Relaxed structures: InBN2

In InBN2, every In atom was replaced by Al, Sc or Sb. Each began in the structure of InBN2, and the atoms and the lattice relaxed within its symmetry.

AlBN2 (R3m), relaxed in PBE (VASP):
{"group": "R3m", "cell": {"a": 2.866, "c": 14.065}, "sites": [["Al", "3a", 0, 0, 0.5009], ["B", "3a", 0, 0, 0.9954], ["N", "3a", 0, 0, 0.3667], ["N", "3a", 0, 0, 0.887]]}

SbBN2 (R3m), relaxed in PBE (VASP):
{"group": "R3m", "cell": {"a": 2.913, "c": 17.913}, "sites": [["B", "3a", 0, 0, 0.0061], ["N", "3a", 0, 0, 0.0924], ["N", "3a", 0, 0, 0.6513], ["Sb", "3a", 0, 0, 0.5002]]}

ScBN2 (R3m), held on the lattice of InBN2, relaxed in PBE (VASP):
{"group": "R3m", "cell": {"a": 3.091, "c": 15.612}, "sites": [["B", "3a", 0, 0, 0.0075], ["N", "3a", 0, 0, 0.1047], ["N", "3a", 0, 0, 0.6379], ["Sc", "3a", 0, 0, 0.4999]]}
